Relaxed structures: SiGe35C4

A second Si atom was put on Ge sites at different distances from the first, in Si-doped Ge9C. All runs used one cell of 40 atoms, in which the atoms and the lattice relaxed.

SiGe35C4 (R3m), relaxed in r2SCAN:
{"group": "R3m", "cell": {"a": 7.757, "c": 47.479}, "sites": [["C", "3a", 0, 0, 0.4025], ["C", "9b", 0.0017, 0.5008, 0.4015], ["Ge", "3a", 0, 0, 0.0045], ["Ge", "3a", 0, 0, 0.0562], ["Ge", "3a", 0, 0, 0.1977], ["Ge", "3a", 0, 0, 0.2493], ["Ge", "3a", 0, 0, 0.6018], ["Ge", "3a", 0, 0, 0.6534], ["Ge", "3a", 0, 0, 0.7955], ["Ge", "3a", 0, 0, 0.8467], ["Ge", "9b", 0.0003, 0.5002, 0.2499], ["Ge", "9b", 0.0005, 0.5002, 0.1985], ["Ge", "9b", 0.0006, 0.5003, 0.0048], ["Ge", "9b", 0.1669, 0.3337, 0.7767], ["Ge", "9b", 0.1669, 0.3338, 0.9863], ["Ge", "9b", 0.167, 0.3341, 0.9348], ["Ge", "9b", 0.1674, 0.3347, 0.1795], ["Ge", "9b", 0.1675, 0.335, 0.3898], ["Ge", "9b", 0.17, 0.3399, 0.1282], ["Si", "3a", 0, 0, 0.4422]]}

SiGe35C4 (R3m), relaxed in PBEsol:
{"group": "R3m", "cell": {"a": 7.742, "c": 47.528}, "sites": [["C", "3a", 0, 0, 0.5978], ["C", "9b", 0.1674, 0.3349, 0.932], ["Ge", "3a", 0, 0, 0.1535], ["Ge", "3a", 0, 0, 0.2046], ["Ge", "3a", 0, 0, 0.3465], ["Ge", "3a", 0, 0, 0.398], ["Ge", "3a", 0, 0, 0.7508], ["Ge", "3a", 0, 0, 0.8023], ["Ge", "3a", 0, 0, 0.9435], ["Ge", "3a", 0, 0, 0.9953], ["Ge", "9b", 0.0005, 0.5002, 0.5569], ["Ge", "9b", 0.0005, 0.5003, 0.3469], ["Ge", "9b", 0.0009, 0.5004, 0.3984], ["Ge", "9b", 0.0015, 0.5007, 0.9432], ["Ge", "9b", 0.0016, 0.5008, 0.154], ["Ge", "9b", 0.007, 0.5035, 0.2053], ["Ge", "9b", 0.1669, 0.3337, 0.0835], ["Ge", "9b", 0.1669, 0.3339, 0.1348], ["Ge", "9b", 0.167, 0.334, 0.3282], ["Si", "3a", 0, 0, 0.5581]]}

SiGe17C2 (Cm), close pair, relaxed in r2SCAN:
{"group": "Cm", "cell": {"a": 13.417, "b": 7.747, "c": 16.433, "beta": 105.79}, "sites": [["C", "2a", 0.4008, 0.5, 0.2047], ["C", "2a", 0.4017, 0, 0.208], ["C", "4b", 0.1525, 0.25, 0.2051], ["Ge", "2a", 0.0047, 0, 0.0134], ["Ge", "2a", 0.0047, 0.5, 0.0151], ["Ge", "2a", 0.0567, 0, 0.1686], ["Ge", "2a", 0.0576, 0.5, 0.1705], ["Ge", "2a", 0.1015, 0, 0.8034], ["Ge", "2a", 0.1018, 0.5, 0.8056], ["Ge", "2a", 0.153, 0, 0.9583], ["Ge", "2a", 0.1534, 0.5, 0.9603], ["Ge", "2a", 0.1982, 0, 0.5926], ["Ge", "2a", 0.1983, 0.5, 0.5954], ["Ge", "2a", 0.2496, 0, 0.7475], ["Ge", "2a", 0.2498, 0.5, 0.7497], ["Ge", "2a", 0.2953, 0.5, 0.3865], ["Ge", "2a", 0.3462, 0, 0.536], ["Ge", "2a", 0.3467, 0.5, 0.54], ["Ge", "2a", 0.4437, 0.5, 0.3304], ["Ge", "4b", 0.0433, 0.2551, 0.3846], ["Ge", "4b", 0.0959, 0.2509, 0.5385], ["Ge", "4b", 0.1945, 0.2468, 0.331], ["Ge", "4b", 0.2549, 0.2492, 0.0144], ["Ge", "4b", 0.3059, 0.2503, 0.1696], ["Ge", "4b", 0.3514, 0.2494, 0.8045], ["Ge", "4b", 0.403, 0.2495, 0.9592], ["Ge", "4b", 0.4482, 0.2489, 0.5948], ["Ge", "4b", 0.4996, 0.2492, 0.7491], ["Si", "2a", 0.2977, 0, 0.3844], ["Si", "2a", 0.4405, 0, 0.3276]]}

SiGe17C2 (Cm), close pair, relaxed in PBEsol:
{"group": "Cm", "cell": {"a": 13.391, "b": 7.732, "c": 16.447, "beta": 105.75}, "sites": [["C", "2a", 0.0986, 0, 0.7927], ["C", "2a", 0.0993, 0.5, 0.7959], ["C", "4b", 0.3477, 0.2498, 0.7954], ["Ge", "2a", 0.0566, 0.5, 0.6705], ["Ge", "2a", 0.1534, 0.5, 0.4605], ["Ge", "2a", 0.154, 0, 0.4648], ["Ge", "2a", 0.2047, 0.5, 0.6138], ["Ge", "2a", 0.2503, 0.5, 0.2504], ["Ge", "2a", 0.2505, 0, 0.253], ["Ge", "2a", 0.3017, 0.5, 0.4044], ["Ge", "2a", 0.3017, 0, 0.4075], ["Ge", "2a", 0.3465, 0.5, 0.0393], ["Ge", "2a", 0.347, 0, 0.0416], ["Ge", "2a", 0.398, 0.5, 0.1937], ["Ge", "2a", 0.3983, 0, 0.1962], ["Ge", "2a", 0.4421, 0.5, 0.8285], ["Ge", "2a", 0.4429, 0, 0.8304], ["Ge", "2a", 0.4949, 0.5, 0.9838], ["Ge", "2a", 0.495, 0, 0.9857], ["Ge", "4b", 0.0005, 0.249, 0.251], ["Ge", "4b", 0.0518, 0.2487, 0.4051], ["Ge", "4b", 0.0969, 0.2494, 0.0405], ["Ge", "4b", 0.1485, 0.2492, 0.1949], ["Ge", "4b", 0.1938, 0.2501, 0.8294], ["Ge", "4b", 0.2448, 0.2491, 0.9846], ["Ge", "4b", 0.3057, 0.2466, 0.6699], ["Ge", "4b", 0.4044, 0.251, 0.4621], ["Ge", "4b", 0.4569, 0.2555, 0.6158], ["Si", "2a", 0.0599, 0, 0.6735], ["Si", "2a", 0.2022, 0, 0.6161]]}

SiGe17C2 (Cm), middle pair, relaxed in r2SCAN:
{"group": "Cm", "cell": {"a": 13.383, "b": 7.787, "c": 16.413, "beta": 105.65}, "sites": [["C", "2a", 0.0781, 0.5, 0.7927], ["C", "2a", 0.1041, 0, 0.7956], ["C", "4b", 0.3497, 0.2175, 0.796], ["Ge", "2a", 0.0569, 0, 0.6691], ["Ge", "2a", 0.1515, 0, 0.4577], ["Ge", "2a", 0.1536, 0.5, 0.4659], ["Ge", "2a", 0.2032, 0.5, 0.6221], ["Ge", "2a", 0.2034, 0, 0.6102], ["Ge", "2a", 0.2498, 0, 0.249], ["Ge", "2a", 0.2504, 0.5, 0.2522], ["Ge", "2a", 0.3008, 0.5, 0.4071], ["Ge", "2a", 0.3014, 0, 0.4035], ["Ge", "2a", 0.3478, 0.5, 0.0395], ["Ge", "2a", 0.3495, 0, 0.0405], ["Ge", "2a", 0.3987, 0.5, 0.1953], ["Ge", "2a", 0.3994, 0, 0.1946], ["Ge", "2a", 0.4526, 0.5, 0.8314], ["Ge", "2a", 0.4943, 0, 0.9802], ["Ge", "2a", 0.4987, 0.5, 0.9868], ["Ge", "4b", 0.0003, 0.2507, 0.2506], ["Ge", "4b", 0.0514, 0.2523, 0.4049], ["Ge", "4b", 0.0968, 0.2535, 0.0401], ["Ge", "4b", 0.1489, 0.2515, 0.1948], ["Ge", "4b", 0.1965, 0.2296, 0.8316], ["Ge", "4b", 0.2466, 0.2485, 0.9865], ["Ge", "4b", 0.3071, 0.2449, 0.6713], ["Ge", "4b", 0.4029, 0.2497, 0.461], ["Ge", "4b", 0.4561, 0.2455, 0.6148], ["Si", "2a", 0.054, 0.5, 0.6753], ["Si", "2a", 0.439, 0, 0.8281]]}

SiGe17C2 (Cm), middle pair, relaxed in PBEsol:
{"group": "Cm", "cell": {"a": 13.351, "b": 7.795, "c": 16.413, "beta": 105.6}, "sites": [["C", "2a", 0.0755, 0.5, 0.7937], ["C", "2a", 0.1067, 0, 0.7959], ["C", "4b", 0.348, 0.2126, 0.7965], ["Ge", "2a", 0.0579, 0, 0.6697], ["Ge", "2a", 0.1509, 0, 0.4572], ["Ge", "2a", 0.1535, 0.5, 0.4673], ["Ge", "2a", 0.2034, 0.5, 0.6237], ["Ge", "2a", 0.2036, 0, 0.6094], ["Ge", "2a", 0.2498, 0, 0.249], ["Ge", "2a", 0.2502, 0.5, 0.2524], ["Ge", "2a", 0.3002, 0.5, 0.4072], ["Ge", "2a", 0.3016, 0, 0.4035], ["Ge", "2a", 0.3483, 0.5, 0.039], ["Ge", "2a", 0.3497, 0, 0.0406], ["Ge", "2a", 0.3986, 0.5, 0.1949], ["Ge", "2a", 0.3995, 0, 0.1944], ["Ge", "2a", 0.4521, 0.5, 0.8288], ["Ge", "2a", 0.494, 0, 0.9793], ["Ge", "2a", 0.4987, 0.5, 0.9849], ["Ge", "4b", 0.0004, 0.2507, 0.2506], ["Ge", "4b", 0.0512, 0.2529, 0.405], ["Ge", "4b", 0.0963, 0.2535, 0.0395], ["Ge", "4b", 0.1489, 0.2514, 0.1941], ["Ge", "4b", 0.1989, 0.2246, 0.8314], ["Ge", "4b", 0.2468, 0.2485, 0.986], ["Ge", "4b", 0.3074, 0.2442, 0.6723], ["Ge", "4b", 0.4027, 0.25, 0.4616], ["Ge", "4b", 0.4566, 0.2455, 0.6154], ["Si", "2a", 0.0538, 0.5, 0.677], ["Si", "2a", 0.4378, 0, 0.8274]]}

SiGe17C2 (Pm), far pair, relaxed in r2SCAN:
{"group": "Pm", "cell": {"a": 6.71, "b": 3.873, "c": 15.954, "beta": 98.06}, "sites": [["C", "1a", 0.1, 0, 0.795], ["C", "1b", 0.5955, 0.5, 0.7922], ["Ge", "1a", 0.056, 0, 0.6692], ["Ge", "1a", 0.2504, 0, 0.2502], ["Ge", "1a", 0.302, 0, 0.4045], ["Ge", "1a", 0.4416, 0, 0.8295], ["Ge", "1a", 0.4957, 0, 0.9848], ["Ge", "1a", 0.6527, 0, 0.4625], ["Ge", "1a", 0.6991, 0, 0.617], ["Ge", "1a", 0.8466, 0, 0.041], ["Ge", "1a", 0.8979, 0, 0.1958], ["Ge", "1b", 0.155, 0.5, 0.461], ["Ge", "1b", 0.2115, 0.5, 0.615], ["Ge", "1b", 0.3471, 0.5, 0.0399], ["Ge", "1b", 0.399, 0.5, 0.1948], ["Ge", "1b", 0.7503, 0.5, 0.2519], ["Ge", "1b", 0.8017, 0.5, 0.4067], ["Ge", "1b", 0.9453, 0.5, 0.8304], ["Ge", "1b", 0.9947, 0.5, 0.9858], ["Si", "1b", 0.5577, 0.5, 0.6727]]}

SiGe17C2 (Pm), far pair, relaxed in PBEsol:
{"group": "Pm", "cell": {"a": 6.696, "b": 3.866, "c": 15.97, "beta": 98.03}, "sites": [["C", "1a", 0.5959, 0, 0.7929], ["C", "1b", 0.1, 0.5, 0.7956], ["Ge", "1a", 0.1554, 0, 0.4616], ["Ge", "1a", 0.2121, 0, 0.6154], ["Ge", "1a", 0.3471, 0, 0.0395], ["Ge", "1a", 0.399, 0, 0.1942], ["Ge", "1a", 0.7504, 0, 0.2522], ["Ge", "1a", 0.8017, 0, 0.4068], ["Ge", "1a", 0.9449, 0, 0.8295], ["Ge", "1a", 0.9944, 0, 0.9849], ["Ge", "1b", 0.0562, 0.5, 0.6701], ["Ge", "1b", 0.2505, 0.5, 0.2502], ["Ge", "1b", 0.302, 0.5, 0.4043], ["Ge", "1b", 0.4415, 0.5, 0.8285], ["Ge", "1b", 0.4954, 0.5, 0.9839], ["Ge", "1b", 0.6528, 0.5, 0.4632], ["Ge", "1b", 0.6988, 0.5, 0.6174], ["Ge", "1b", 0.8465, 0.5, 0.0408], ["Ge", "1b", 0.8976, 0.5, 0.1953], ["Si", "1a", 0.5581, 0, 0.6737]]}
